Relaxed structures: FePdNiPt

In FePdNiPt, every Pd atom was replaced by Mn or Co. Each began in the structure of FePdNiPt, and the atoms and the lattice relaxed within its symmetry.

FeCoNiPt (P4/mmm), spin-polarized, relaxed in PBEsol (VASP):
{"group": "P4/mmm", "cell": {"a": 3.67, "c": 7.106}, "sites": [["Co", "2h", 0.5, 0.5, 0.2658], ["Fe", "2g", 0, 0, 0.2674], ["Ni", "2e", 0, 0.5, 0.5], ["Pt", "2f", 0, 0.5, 0]]}

FeCoNiPt (P4/mmm), held on the lattice of FePdNiPt, spin-polarized, relaxed in PBEsol (VASP):
{"group": "P4/mmm", "cell": {"a": 3.776, "c": 7.326}, "sites": [["Co", "2h", 0.5, 0.5, 0.2638], ["Fe", "2g", 0, 0, 0.265], ["Ni", "2e", 0, 0.5, 0.5], ["Pt", "2f", 0, 0.5, 0]]}
